Relaxed structures from a DFT study of interstitial H in InN (P63mc)

They can include metastable forms, forms that only their symmetry keeps from distorting, and reference structures, such as a clean host or a free molecule. Many lattices were held, and may come from another functional.

A supercell with the defect (1 H, 36 In and 36 N atoms, charge +1), relaxed in r2SCAN:
73
Lattice="10.6553 0 0 5.3277 9.2278 0 0 0 11.4581" pbc="T T T"
H 11.66 2.631 1.731
N 7.14 2.07 2.149
N 10.823 2.148 2.106
N 14.242 8.225 2.149
N 3.543 2.038 2.169
N 5.308 5.116 2.159
N 8.852 5.144 2.154
N 12.416 5.125 2.169
N 7.104 8.17 2.154
N 10.67 8.211 2.162
In 5.347 1.035 2.847
In 12.449 7.19 2.847
In 1.871 0.913 2.947
In 8.849 1.008 2.855
In 3.541 4.095 2.866
In 7.088 4.118 2.861
In 10.605 4.24 2.947
In 5.334 7.155 2.861
In 8.893 7.185 2.856
N 5.345 1.032 5.016
N 8.918 1.048 4.996
N 3.551 4.101 5.032
N 7.106 4.111 5.027
N 5.337 7.175 5.027
N 8.891 7.184 5.025
N 12.445 7.189 5.016
N 1.792 1.015 5.078
N 10.654 4.12 5.078
In 3.579 2.058 5.735
In 7.115 2.062 5.709
In 10.678 2.064 5.742
In 5.325 5.125 5.726
In 8.863 5.145 5.748
In 12.451 5.147 5.735
In 7.111 8.179 5.748
In 10.667 8.209 5.718
In 14.223 8.207 5.709
N 10.653 2.05 7.912
N 3.557 2.052 7.899
N 7.099 2.054 7.877
N 5.321 5.123 7.895
N 8.87 5.133 7.908
N 12.435 5.131 7.9
N 7.104 8.191 7.908
N 10.657 8.204 7.89
N 14.207 8.197 7.877
In 1.788 1.016 8.568
In 5.33 1.023 8.582
In 8.861 1.015 8.55
In 3.549 4.1 8.593
In 7.096 4.102 8.583
In 10.653 4.116 8.568
In 5.324 7.171 8.583
In 8.886 7.181 8.595
In 12.43 7.18 8.582
N 1.763 1.016 10.748
N 8.826 0.994 10.732
N 10.641 4.095 10.748
N 5.313 1.022 10.757
N 3.536 4.093 10.767
N 7.094 4.102 10.755
N 5.323 7.169 10.755
N 8.879 7.177 10.765
N 12.421 7.166 10.757
In 10.598 2.017 11.274
In 3.538 2.041 11.444
In 7.08 2.057 11.43
In 5.314 5.119 11.444
In 8.869 5.125 11.437
In 12.416 5.12 11.444
In 7.097 8.194 11.437
In 10.653 8.201 11.447
In 14.2 8.179 11.43

A supercell with the defect (1 H, 96 In and 96 N atoms, charge +1), relaxed in r2SCAN:
193
Lattice="14.2071 0 0 7.1036 12.3037 0 0 0 17.1871" pbc="T T T"
H 15.215 2.632 1.751
N 10.691 2.07 2.144
N 14.37 2.145 2.099
N 19.57 11.299 2.144
N 3.534 2.036 2.168
N 7.116 2.053 2.155
N 5.309 5.115 2.16
N 8.866 5.125 2.154
N 15.961 5.117 2.168
N 12.397 5.155 2.152
N 7.096 8.19 2.154
N 10.646 8.197 2.151
N 14.211 8.207 2.16
N 17.768 8.211 2.155
N 8.887 11.234 2.152
N 12.437 11.279 2.16
N 16 11.288 2.155
In 5.343 1.027 2.849
In 8.89 1.033 2.845
In 15.992 7.189 2.849
In 14.221 10.261 2.849
In 17.77 10.258 2.845
In 1.87 0.901 2.943
In 12.394 1.004 2.853
In 3.54 4.094 2.866
In 7.092 4.103 2.852
In 10.636 4.121 2.858
In 14.146 4.244 2.943
In 5.324 7.166 2.852
In 8.874 7.174 2.852
In 12.423 7.207 2.854
In 7.111 10.226 2.858
In 10.677 10.23 2.854
N 5.338 1.029 5.021
N 8.902 1.035 5.015
N 12.47 1.048 4.993
N 3.55 4.1 5.034
N 7.105 4.103 5.022
N 10.66 4.111 5.026
N 5.33 7.177 5.022
N 8.884 7.18 5.024
N 12.437 7.185 5.026
N 15.991 7.185 5.021
N 7.114 10.253 5.026
N 10.665 10.255 5.026
N 14.22 10.261 5.02
N 17.778 10.268 5.015
N 1.791 1.013 5.074
N 14.204 4.121 5.074
In 3.576 2.057 5.741
In 7.117 2.054 5.714
In 10.671 2.063 5.716
In 14.23 2.064 5.74
In 5.331 5.129 5.721
In 8.876 5.131 5.721
In 16 5.145 5.741
In 7.105 8.198 5.721
In 10.658 8.204 5.723
In 14.215 8.211 5.718
In 17.768 8.213 5.714
In 12.442 11.281 5.718
In 15.995 11.286 5.711
In 19.553 11.286 5.716
In 12.415 5.148 5.753
In 8.89 11.254 5.753
N 3.557 2.05 7.904
N 7.108 2.051 7.885
N 10.666 2.051 7.883
N 14.212 2.053 7.901
N 5.327 5.126 7.891
N 8.878 5.127 7.89
N 12.429 5.131 7.912
N 15.985 5.131 7.905
N 7.103 8.201 7.89
N 10.656 8.202 7.893
N 14.209 8.205 7.889
N 17.762 8.206 7.885
N 8.883 11.274 7.912
N 12.435 11.279 7.888
N 15.988 11.281 7.881
N 19.54 11.287 7.883
In 1.781 1.024 8.594
In 5.336 1.023 8.586
In 8.884 1.026 8.576
In 12.436 1.028 8.593
In 3.555 4.103 8.592
In 7.102 4.1 8.583
In 10.651 4.101 8.587
In 14.209 4.106 8.594
In 5.326 7.176 8.583
In 8.88 7.177 8.585
In 12.434 7.187 8.591
In 15.986 7.186 8.586
In 7.101 10.249 8.587
In 10.665 10.25 8.591
In 14.213 10.256 8.58
In 17.762 10.257 8.576
N 8.879 1.026 10.748
N 17.759 10.253 10.748
N 1.776 1.026 10.765
N 5.33 1.025 10.757
N 12.432 1.026 10.764
N 3.552 4.102 10.76
N 7.102 4.101 10.755
N 10.653 4.103 10.756
N 14.207 4.102 10.765
N 5.327 7.176 10.755
N 8.88 7.178 10.756
N 12.433 7.182 10.76
N 15.983 7.18 10.757
N 7.103 10.25 10.756
N 10.66 10.253 10.76
N 14.21 10.255 10.752
In 3.556 2.052 11.445
In 7.104 2.052 11.445
In 10.649 2.053 11.439
In 5.327 5.127 11.449
In 8.875 5.128 11.445
In 12.428 5.131 11.441
In 15.986 5.131 11.446
In 7.102 8.199 11.445
In 10.655 8.203 11.449
In 14.209 8.207 11.448
In 17.76 8.204 11.445
In 8.881 11.274 11.441
In 12.435 11.279 11.448
In 15.985 11.28 11.441
In 19.534 11.273 11.439
In 14.208 2.052 11.453
N 3.551 2.049 13.619
N 7.097 2.049 13.618
N 14.199 2.045 13.636
N 10.64 2.053 13.613
N 5.319 5.121 13.622
N 8.871 5.124 13.617
N 12.421 5.129 13.614
N 15.981 5.126 13.62
N 7.098 8.195 13.617
N 10.651 8.199 13.621
N 14.205 8.202 13.621
N 17.754 8.197 13.618
N 8.877 11.267 13.614
N 12.43 11.277 13.621
N 15.98 11.276 13.616
N 19.529 11.263 13.613
In 1.782 1.012 14.287
In 5.325 1.022 14.309
In 8.868 1.022 14.303
In 12.406 1.01 14.269
In 3.545 4.097 14.312
In 7.096 4.099 14.307
In 10.647 4.103 14.3
In 14.199 4.113 14.287
In 5.323 7.171 14.307
In 8.875 7.174 14.305
In 12.428 7.179 14.306
In 15.979 7.176 14.309
In 7.102 10.244 14.3
In 10.656 10.249 14.306
In 17.751 10.245 14.303
In 14.205 10.252 14.308
N 1.767 1.015 16.472
N 5.318 1.023 16.486
N 8.868 1.024 16.48
N 12.382 0.997 16.456
N 3.537 4.093 16.491
N 7.095 4.101 16.482
N 10.649 4.105 16.477
N 14.193 4.099 16.472
N 5.323 7.17 16.482
N 8.877 7.176 16.479
N 12.431 7.179 16.481
N 15.977 7.17 16.486
N 7.104 10.245 16.477
N 17.752 10.244 16.48
N 10.656 10.252 16.481
N 14.207 10.253 16.483
In 14.155 2.021 17
In 3.543 2.041 17.171
In 7.094 2.052 17.167
In 10.633 2.059 17.152
In 5.317 5.121 17.172
In 8.869 5.128 17.167
In 12.421 5.131 17.163
In 15.97 5.124 17.171
In 7.099 8.193 17.167
In 10.651 8.2 17.164
In 14.204 8.204 17.172
In 17.755 8.194 17.167
In 8.878 11.268 17.163
In 12.431 11.276 17.172
In 15.982 11.278 17.167
In 19.531 11.255 17.152

A supercell with the defect (1 H, 36 In and 36 N atoms, charge +1), relaxed in HSE06 with r2SCAN's correction to the forces for the k-mesh:
73
Lattice="10.6243 0 0 5.3121 9.2009 0 0 0 11.4247" pbc="T T T"
H 11.628 2.623 1.721
N 7.114 2.059 2.14
N 10.79 2.139 2.096
N 8.825 5.124 2.146
N 7.08 8.146 2.147
N 14.195 8.197 2.14
N 3.529 2.03 2.159
N 5.291 5.098 2.15
N 12.378 5.107 2.159
N 10.634 8.183 2.153
In 5.326 1.027 2.836
In 8.813 0.998 2.846
In 7.064 4.102 2.849
In 5.315 7.133 2.849
In 8.862 7.16 2.844
In 12.407 7.164 2.836
In 1.862 0.909 2.934
In 3.528 4.081 2.854
In 10.573 4.223 2.934
N 5.332 1.031 4.999
N 8.893 1.046 4.979
N 3.544 4.092 5.014
N 7.089 4.101 5.009
N 5.325 7.157 5.009
N 8.867 7.165 5.008
N 12.412 7.17 4.999
N 1.789 1.015 5.058
N 10.627 4.11 5.057
In 3.571 2.056 5.715
In 7.096 2.06 5.69
In 10.649 2.06 5.721
In 5.313 5.114 5.706
In 8.841 5.132 5.727
In 12.418 5.134 5.715
In 7.093 8.159 5.727
In 10.638 8.188 5.699
In 14.184 8.185 5.69
N 3.543 2.043 7.873
N 7.075 2.044 7.852
N 10.619 2.04 7.885
N 5.303 5.105 7.869
N 8.841 5.114 7.88
N 12.395 5.112 7.873
N 7.08 8.165 7.88
N 10.622 8.176 7.864
N 14.163 8.17 7.852
In 1.779 1.01 8.539
In 8.831 1.009 8.522
In 10.618 4.101 8.539
In 5.31 1.017 8.554
In 3.536 4.085 8.564
In 7.072 4.087 8.555
In 5.305 7.147 8.555
In 8.856 7.157 8.566
In 12.39 7.156 8.554
N 1.762 1.016 10.714
N 5.302 1.022 10.723
N 8.807 0.996 10.698
N 3.531 4.084 10.732
N 7.077 4.092 10.721
N 10.614 4.087 10.714
N 12.389 7.149 10.723
N 5.311 7.151 10.722
N 8.856 7.158 10.731
In 10.573 2.017 11.236
In 3.533 2.039 11.406
In 7.064 2.054 11.393
In 5.303 5.108 11.408
In 8.847 5.114 11.402
In 12.385 5.109 11.406
In 7.08 8.174 11.402
In 10.625 8.18 11.41
In 14.163 8.16 11.393

A supercell with the defect (1 H, 36 In and 36 N atoms, charge +1), relaxed in PBEsol with r2SCAN's correction to the forces for the k-mesh:
73
Lattice="10.6145 0 0 5.3072 9.1924 0 0 0 11.4318" pbc="T T T"
H 11.643 2.639 1.725
N 7.111 2.059 2.138
N 10.788 2.142 2.092
N 5.282 5.091 2.149
N 8.811 5.121 2.143
N 7.073 8.132 2.143
N 14.185 8.191 2.139
N 3.524 2.026 2.16
N 12.363 5.101 2.16
N 10.626 8.176 2.152
In 5.324 1.027 2.839
In 8.817 1.004 2.845
In 8.856 7.155 2.848
In 12.398 7.16 2.839
In 1.857 0.902 2.939
In 3.521 4.075 2.858
In 7.055 4.099 2.852
In 10.556 4.22 2.94
In 5.309 7.123 2.852
N 5.329 1.031 5
N 8.889 1.047 4.98
N 3.54 4.088 5.016
N 7.083 4.098 5.011
N 5.321 7.15 5.011
N 8.861 7.159 5.01
N 12.402 7.165 5
N 1.789 1.014 5.064
N 10.617 4.108 5.065
In 3.569 2.054 5.72
In 7.093 2.058 5.693
In 10.641 2.06 5.727
In 5.308 5.109 5.712
In 8.832 5.129 5.734
In 12.407 5.131 5.72
In 7.088 8.151 5.733
In 10.63 8.182 5.703
In 14.173 8.18 5.693
N 3.539 2.04 7.876
N 7.068 2.042 7.853
N 10.609 2.038 7.889
N 5.296 5.099 7.872
N 8.832 5.109 7.886
N 12.383 5.107 7.877
N 7.073 8.156 7.885
N 10.613 8.168 7.867
N 14.149 8.162 7.853
In 1.776 1.009 8.546
In 8.824 1.008 8.529
In 10.608 4.096 8.547
In 5.305 1.016 8.56
In 3.531 4.08 8.572
In 7.064 4.082 8.561
In 5.299 7.139 8.561
In 12.379 7.149 8.561
In 8.848 7.15 8.574
N 1.759 1.013 10.718
N 5.295 1.021 10.728
N 8.793 0.992 10.702
N 3.525 4.078 10.738
N 7.069 4.089 10.725
N 10.602 4.081 10.719
N 5.306 7.143 10.725
N 12.376 7.14 10.728
N 8.848 7.152 10.736
In 10.559 2.012 11.252
In 3.526 2.035 11.416
In 7.055 2.052 11.401
In 5.296 5.102 11.415
In 8.837 5.108 11.409
In 12.37 5.102 11.416
In 14.149 8.149 11.402
In 7.073 8.165 11.409
In 10.615 8.173 11.418
